Crystal record: InSnSb (R3m)

The starting structure is a calculated one from the Alexandria database (agm002088927).

How was it computed?
The geometry is from r2SCAN (VASP, 500 eV cutoff) under symmetry constraints. Values from PBEsol (VASP), the machine-learned potential PET-OMAD-S and SOGGA (VASP) follow a separate relaxation.

Computing times, on virtual CPUs of a shared Intel Xeon server
Method | k-points | One run
r2SCAN (VASP) | 10×10×10 | 3.4 min on 6 CPUs
PBEsol (VASP) | 10×10×10 | 3.4 min on 2 CPUs
SOGGA (VASP) | 10×10×10 | 4.1 min on 2 CPUs
LAK (VASP) | 10×10×10 | 9.2 min on 4 CPUs
HSE06 (VASP) | 8×8×8 | 65 min on 16 CPUs
PET-OMAD-S | n/a | under 1 s on 1 CPU
One run is the wall time to compute the 6-atom cell from scratch, at fixed geometry with those k-points, plus any analysis of its bands, orbitals and charges, which differs between methods. HSE06 (VASP) takes its exact exchange from every second k-point along each axis.

SOGGA is a GGA for solids, which keeps the gradient expansion to second order. The density of states is a broadened average over interpolated bands, and can be 20% or more from the value at the Fermi level itself.

Where are the atoms?
The crystal is trigonal (R3m). Its primitive cell in POSCAR format:
InSnSb
1.0
-2.143 3.7118 0
2.143 3.7118 0
-2.143 -1.2373 -11.2437
In Sn Sb
2 2 2
Direct
0.0008 0.9984 0.9975
0.8357 0.3285 0.4928
0.7291 0.5418 0.8127
0.2286 0.5429 0.3143
0.6105 0.7789 0.1684
0.4463 0.1073 0.661

What is known of its stability?
At 0 K, PET-OMAD-S finds a vibration that is very soft or unstable.

What does the calculation predict?
Property | r2SCAN | PBEsol | PET-OMAD-S | SOGGA
Formation energy (eV/atom) | 0.008 | 0.000 | 0.009 | −0.005
Volume per atom (Å³) | 29.81 | 28.70 | 28.89 | 28.01
Bulk modulus (GPa) | n/a | n/a | 34 | n/a
Density of states at E_F (states/eV per atom) | 0.41 | 0.43 | n/a | 0.42

It has no band gap in r2SCAN. It has none in HSE06 either.